Relaxed structures: RuAl

In RuAl, one Ru atom in 16 was replaced by In, Sn or Sb. All runs used one cell of 32 atoms, in which the atoms and the lattice relaxed.

RuAl (Pm-3m), relaxed in mBEEF (VASP):
{"group": "Pm-3m", "cell": {"a": 2.967}, "sites": [["Al", "1b", 0.5, 0.5, 0.5], ["Ru", "1a", 0, 0, 0]]}

In substituting for Ru in RuAl (Pm-3m), 1 in 16, relaxed in r2SCAN (our DFT code):
{"group": "Fm-3m", "cell": {"a": 12.001}, "sites": [["Al", "32f", 0.1238, 0.1238, 0.3762], ["Al", "32f", 0.1324, 0.1324, 0.1324], ["In", "4a", 0, 0, 0], ["Ru", "4b", 0, 0, 0.5], ["Ru", "8c", 0.25, 0.25, 0.25], ["Ru", "24d", 0, 0.25, 0.25], ["Ru", "24e", 0, 0, 0.244]]}

In substituting for Ru in RuAl (Pm-3m), 1 in 16, relaxed in PBEsol (our DFT code):
{"group": "Fm-3m", "cell": {"a": 11.975}, "sites": [["Al", "32f", 0.1238, 0.1238, 0.3762], ["Al", "32f", 0.1321, 0.1321, 0.1321], ["In", "4a", 0, 0, 0], ["Ru", "4b", 0, 0, 0.5], ["Ru", "8c", 0.25, 0.25, 0.25], ["Ru", "24d", 0, 0.25, 0.25], ["Ru", "24e", 0, 0, 0.2443]]}

In substituting for Ru in RuAl (Pm-3m), 1 in 16, relaxed in mBEEF (VASP):
{"group": "Fm-3m", "cell": {"a": 11.94}, "sites": [["Al", "32f", 0.1239, 0.1239, 0.3761], ["Al", "32f", 0.1323, 0.1323, 0.1323], ["In", "4a", 0, 0, 0], ["Ru", "4b", 0, 0, 0.5], ["Ru", "8c", 0.25, 0.25, 0.25], ["Ru", "24d", 0, 0.25, 0.25], ["Ru", "24e", 0, 0, 0.2444]]}

Sn substituting for Ru in RuAl (Pm-3m), 1 in 16, relaxed in r2SCAN (our DFT code):
{"group": "Fm-3m", "cell": {"a": 12.008}, "sites": [["Al", "32f", 0.1239, 0.1239, 0.3761], ["Al", "32f", 0.1332, 0.1332, 0.1332], ["Ru", "4b", 0, 0, 0.5], ["Ru", "8c", 0.25, 0.25, 0.25], ["Ru", "24d", 0, 0.25, 0.25], ["Ru", "24e", 0, 0, 0.2431], ["Sn", "4a", 0, 0, 0]]}

Sn substituting for Ru in RuAl (Pm-3m), 1 in 16, relaxed in PBEsol (our DFT code):
{"group": "Fm-3m", "cell": {"a": 11.982}, "sites": [["Al", "32f", 0.1238, 0.1238, 0.3762], ["Al", "32f", 0.1329, 0.1329, 0.1329], ["Ru", "4b", 0, 0, 0.5], ["Ru", "8c", 0.25, 0.25, 0.25], ["Ru", "24d", 0, 0.25, 0.25], ["Ru", "24e", 0, 0, 0.2433], ["Sn", "4a", 0, 0, 0]]}

Sn substituting for Ru in RuAl (Pm-3m), 1 in 16, relaxed in mBEEF (VASP):
{"group": "Fm-3m", "cell": {"a": 11.945}, "sites": [["Al", "32f", 0.124, 0.124, 0.376], ["Al", "32f", 0.1331, 0.1331, 0.1331], ["Ru", "4b", 0, 0, 0.5], ["Ru", "8c", 0.25, 0.25, 0.25], ["Ru", "24d", 0, 0.25, 0.25], ["Ru", "24e", 0, 0, 0.2433], ["Sn", "4a", 0, 0, 0]]}

Sb substituting for Ru in RuAl (Pm-3m), 1 in 16, relaxed in r2SCAN (our DFT code):
{"group": "Fm-3m", "cell": {"a": 12.014}, "sites": [["Al", "32f", 0.124, 0.124, 0.376], ["Al", "32f", 0.1338, 0.1338, 0.1338], ["Ru", "4b", 0, 0, 0.5], ["Ru", "8c", 0.25, 0.25, 0.25], ["Ru", "24d", 0, 0.25, 0.25], ["Ru", "24e", 0, 0, 0.2428], ["Sb", "4a", 0, 0, 0]]}

Sb substituting for Ru in RuAl (Pm-3m), 1 in 16, relaxed in PBEsol (our DFT code):
{"group": "Fm-3m", "cell": {"a": 11.988}, "sites": [["Al", "32f", 0.1239, 0.1239, 0.3761], ["Al", "32f", 0.1334, 0.1334, 0.1334], ["Ru", "4b", 0, 0, 0.5], ["Ru", "8c", 0.25, 0.25, 0.25], ["Ru", "24d", 0, 0.25, 0.25], ["Ru", "24e", 0, 0, 0.243], ["Sb", "4a", 0, 0, 0]]}

Sb substituting for Ru in RuAl (Pm-3m), 1 in 16, relaxed in LDA (VASP):
{"group": "Fm-3m", "cell": {"a": 11.917}, "sites": [["Al", "32f", 0.1238, 0.1238, 0.3762], ["Al", "32f", 0.1335, 0.1335, 0.1335], ["Ru", "4b", 0, 0, 0.5], ["Ru", "8c", 0.25, 0.25, 0.25], ["Ru", "24d", 0, 0.25, 0.25], ["Ru", "24e", 0, 0, 0.2429], ["Sb", "4a", 0, 0, 0]]}

Sb substituting for Ru in RuAl (Pm-3m), 1 in 16, relaxed in mBEEF (VASP):
{"group": "Fm-3m", "cell": {"a": 11.951}, "sites": [["Al", "32f", 0.1241, 0.1241, 0.3759], ["Al", "32f", 0.1337, 0.1337, 0.1337], ["Ru", "4b", 0, 0, 0.5], ["Ru", "8c", 0.25, 0.25, 0.25], ["Ru", "24d", 0, 0.25, 0.25], ["Ru", "24e", 0, 0, 0.2429], ["Sb", "4a", 0, 0, 0]]}
